Computed properties of In2Ga5N6Sb (R3m)

In2Ga5N6Sb was built from In2Ga5As6Sb (R3m; itself made from GaAs by substitution) by replacing As by N.

Structure relaxed by r2SCAN in the program VASP. Relaxed separately: PBEsol (VASP) and the machine-learned potential PET-OMat-S.

Computing times, on virtual CPUs of a shared Intel Xeon server
Method | k-points | One run
r2SCAN (VASP) | 10×10×10 | 9.3 min on 16 CPUs
PBEsol (VASP) | 10×10×10 | 5.1 min on 16 CPUs
PET-OMat-S | n/a | under 1 s on 1 CPU
One run is the wall time to compute the 14-atom cell from scratch, at fixed geometry with those k-points, plus any analysis of its bands, orbitals and charges, which differs between methods.

An atom moved by 1.2 Å as the cell relaxed, so its bonds may not be those that it was built with. The density of states is a broadened average over interpolated bands, and can be 20% or more from the value at the Fermi level itself.

Property | r2SCAN | PBEsol | PET-OMat-S
Formation energy (eV/atom) | −0.296 | −0.255 | −0.184
Volume per atom (Å³) | 14.96 | 14.49 | 15.17
Density of states within 0.4 eV of E_F (states/eV per atom) | 0.10 | 0.10 | n/a

It has no band gap in r2SCAN, and the states at the Fermi level are mainly Sb p, Ga p and N p.

At 0 K, PET-OMat-S finds almost no stiffness against one strain.

Trigonal, R3m (No. 160, hexagonal axes), with a = 3.278 Å, c = 67.523 Å
Ga 3a (0, 0, 0.0265), 3a (0, 0, 0.7317), 3a (0, 0, 0.4365), 3a (0, 0, 0.8528), 3a (0, 0, 0.5576)
N 3a (0, 0, 0.0559), 3a (0, 0, 0.7605), 3a (0, 0, 0.4648), 3a (0, 0, 0.1767), 3a (0, 0, 0.8815), 3a (0, 0, 0.5859)
In 3a (0, 0, 0.1447), 3a (0, 0, 0.2662)
Sb 3a (0, 0, 0.3087)